Ti3Si3N8 (P-6)

This crystal was modelled from Ge3Si3N8 (P-6; itself made from Ge3N4 by substitution) by replacing Ge by Ti.

How was it computed?
We optimised the atoms and lattice with plane-wave PBEsol in VASP, keeping the symmetry. We then ran the hybrid HSE03 (VASP) on the result. For comparison we relaxed it with the machine-learned potential PET-OMAD-S+D3(BJ).

Computing times, on virtual CPUs of a shared server
Method | k-points | One run
PBEsol (VASP) | 4×4×8 | 2.7 min on 1 CPU
r2SCAN (VASP) | 4×4×8 | 6.3 min on 1 CPU
HSE03 (VASP) | 2×2×5 | 13 min on 4 CPUs
PET-OMAD-S+D3(BJ) | n/a | under 1 s on 1 CPU
One run is the wall time to compute the 14-atom cell from scratch, at fixed geometry with those k-points, plus any analysis of its bands, orbitals and charges, which differs between methods.

The HSE03 k-mesh misses a band edge, which was reached by a step of 0.24 eV along the PBEsol bands. In PBEsol, the conduction edge lies off the points of symmetry and was only roughly located, which at times puts the electron mass 10% or more off. In PBEsol, the valence edge lies off the points of symmetry and was only roughly located, which at times puts the hole mass 10% or more off.

Where are the atoms?
data_Ti3Si3N8
_symmetry_space_group_name_H-M 'P-6'
_symmetry_Int_Tables_number 174
_cell_length_a 8.022
_cell_length_b 8.022
_cell_length_c 3.03
_cell_angle_alpha 90
_cell_angle_beta 90
_cell_angle_gamma 120
loop_
_atom_site_label
_atom_site_fract_x
_atom_site_fract_y
_atom_site_fract_z
N1 0.3333 0.6667 0.5
N2 0.6667 0.3333 0
N3 0.3498 0.0422 0.5
N4 0.3069 0.3139 0
Si1 0.4186 0.1749 0
Ti1 0.2317 0.3982 0.5

What is known of its stability?
At 0 K, PET-OMAD-S+D3(BJ) finds no imaginary vibration in a supercell of 56 atoms.

What does the calculation predict?
Property | Method and value
Band gap (eV) | PBEsol gives 1.91, HSE03 gives 2.85
Formation energy (eV/atom) | PBEsol gives −1.258, PET-OMAD-S+D3(BJ) gives −1.295
Volume per atom (Å³) | PBEsol gives 12.06, PET-OMAD-S+D3(BJ) gives 11.86
Bulk modulus (GPa) | PET-OMAD-S+D3(BJ) gives 177
Harmonic-mean electron mass (m_e) | PBEsol gives 1.152
Harmonic-mean hole mass (m_e) | PBEsol gives 1.79

In PBEsol the gap is indirect; the valence edge is mainly N p; the conduction edge is mainly Ti d.